Relaxed structures: CdIn2O4

In CdIn2O4, one In atom in 8 was replaced by Be, Y or Gd. All runs used one cell of 28 atoms, in which the atoms and the lattice relaxed.

CdIn2O4 (I41/amd), relaxed in PBEsol:
{"group": "I4_1/amd", "origin": 2, "cell": {"a": 6.499, "c": 9.189}, "sites": [["Cd", "4b", 0, 0.25, 0.375], ["In", "8c", 0, 0, 0], ["O", "16h", 0, 0.0255, 0.7627]]}

Be substituting for In in CdIn2O4 (I41/amd), 1 in 8, spin-polarized, relaxed in PBEsol:
28
Lattice="4.5849 -0.1492 4.5849 4.6026 0.0001 -4.6026 -0.1508 8.9949 -0.151" pbc="T T T"
O 3.727 1.142 -3.636
In 3.458 7.955 -3.493
O 3.258 5.735 -3.407
In 5.631 3.197 -1.283
O 1.199 5.735 -1.348
O 3.261 7.742 -1.344
O 5.831 1.082 -1.225
In 3.367 5.561 -1.238
O 3.475 3.391 -1.131
O 5.539 5.388 -1.113
In 1.113 7.955 -1.148
O 0.969 1.142 -0.88
Cd 4.559 8.869 -0.045
Be 0.59 1.675 0.586
O 5.533 3.322 0.928
O 3.493 5.388 0.934
In 3.323 3.197 1.025
O 0.965 7.81 0.962
O 1.108 3.065 1.105
In 5.672 5.498 1.066
O 3.376 1.082 1.226
O 5.853 7.694 1.247
Cd 6.78 2.037 2.173
Cd 2.22 6.606 2.217
O 3.2 3.148 3.197
In 3.324 0.926 3.321
O 3.496 7.818 3.493
Cd 4.478 4.375 4.475

Be substituting for In in CdIn2O4 (I41/amd), 1 in 8, spin-polarized, relaxed in r2SCAN:
28
Lattice="4.6045 -0.1453 4.6047 4.6113 -0.0004 -4.6116 -0.1483 8.985 -0.1475" pbc="T T T"
O 3.741 1.143 -3.646
In 3.455 7.949 -3.498
O 3.26 5.732 -3.407
O 1.207 5.732 -1.354
O 3.259 7.735 -1.354
In 5.647 3.193 -1.278
O 5.862 1.078 -1.21
In 3.377 5.558 -1.237
In 1.115 7.949 -1.159
O 3.491 3.388 -1.124
O 5.549 5.387 -1.104
O 0.968 1.143 -0.873
Cd 4.569 8.843 -0.044
Be 0.585 1.687 0.582
O 5.546 3.324 0.932
O 3.51 5.387 0.935
In 3.336 3.194 1.033
O 0.965 7.77 0.963
O 1.119 3.057 1.116
In 5.691 5.492 1.077
O 3.404 1.079 1.248
O 5.875 7.687 1.261
Cd 6.803 2.046 2.19
Cd 2.25 6.594 2.247
O 3.208 3.154 3.205
In 3.345 0.938 3.343
O 3.523 7.819 3.521
Cd 4.497 4.378 4.495

Y substituting for In in CdIn2O4 (I41/amd), 1 in 8, relaxed in PBEsol:
{"group": "P2/m", "cell": {"a": 6.537, "b": 6.515, "c": 9.221, "beta": 90.26}, "sites": [["Cd", "2m", 0.249, 0, 0.8772], ["Cd", "2n", 0.2521, 0.5, 0.6256], ["In", "1b", 0, 0.5, 0], ["In", "1e", 0.5, 0.5, 0], ["In", "1g", 0.5, 0, 0.5], ["In", "4o", 0.2531, 0.2507, 0.248], ["O", "2m", 0.0295, 0, 0.2561], ["O", "2m", 0.4764, 0, 0.2626], ["O", "2n", 0.0266, 0.5, 0.2377], ["O", "2n", 0.4757, 0.5, 0.2352], ["O", "4o", 0.2503, 0.277, 0.012], ["O", "4o", 0.2563, 0.229, 0.4852], ["Y", "1c", 0, 0, 0.5]]}

Y substituting for In in CdIn2O4 (I41/amd), 1 in 8, relaxed in r2SCAN:
{"group": "P2/m", "cell": {"a": 6.551, "b": 6.522, "c": 9.235, "beta": 90.35}, "sites": [["Cd", "2m", 0.249, 0, 0.8774], ["Cd", "2n", 0.2516, 0.5, 0.626], ["In", "1b", 0, 0.5, 0], ["In", "1e", 0.5, 0.5, 0], ["In", "1g", 0.5, 0, 0.5], ["In", "4o", 0.2537, 0.2508, 0.2478], ["O", "2m", 0.0313, 0, 0.2556], ["O", "2m", 0.4762, 0, 0.2628], ["O", "2n", 0.0278, 0.5, 0.2372], ["O", "2n", 0.4753, 0.5, 0.2346], ["O", "4o", 0.2504, 0.2779, 0.0123], ["O", "4o", 0.2573, 0.2288, 0.4845], ["Y", "1c", 0, 0, 0.5]]}

Gd substituting for In in CdIn2O4 (I41/amd), 1 in 8, spin-polarized, relaxed in PBEsol:
{"group": "P2/m", "cell": {"a": 6.552, "b": 6.522, "c": 9.234, "beta": 90.38}, "sites": [["Cd", "2m", 0.2492, 0, 0.8781], ["Cd", "2n", 0.2522, 0.5, 0.6264], ["Gd", "1c", 0, 0, 0.5], ["In", "1b", 0, 0.5, 0], ["In", "1e", 0.5, 0.5, 0], ["In", "1g", 0.5, 0, 0.5], ["In", "4o", 0.2543, 0.251, 0.2473], ["O", "2m", 0.0316, 0, 0.2527], ["O", "2m", 0.4773, 0, 0.2625], ["O", "2n", 0.0272, 0.5, 0.2377], ["O", "2n", 0.4762, 0.5, 0.2344], ["O", "4o", 0.2505, 0.2776, 0.0118], ["O", "4o", 0.2597, 0.2315, 0.4842]]}

Gd substituting for In in CdIn2O4 (I41/amd), 1 in 8, spin-polarized, relaxed in r2SCAN:
{"group": "P2/m", "cell": {"a": 6.569, "b": 6.529, "c": 9.249, "beta": 90.49}, "sites": [["Cd", "2m", 0.2491, 0, 0.8783], ["Cd", "2n", 0.2516, 0.5, 0.6268], ["Gd", "1c", 0, 0, 0.5], ["In", "1b", 0, 0.5, 0], ["In", "1e", 0.5, 0.5, 0], ["In", "1g", 0.5, 0, 0.5], ["In", "4o", 0.2551, 0.251, 0.247], ["O", "2m", 0.0336, 0, 0.252], ["O", "2m", 0.4773, 0, 0.2627], ["O", "2n", 0.0285, 0.5, 0.2372], ["O", "2n", 0.4759, 0.5, 0.2337], ["O", "4o", 0.2506, 0.2785, 0.012], ["O", "4o", 0.2609, 0.2313, 0.4834]]}
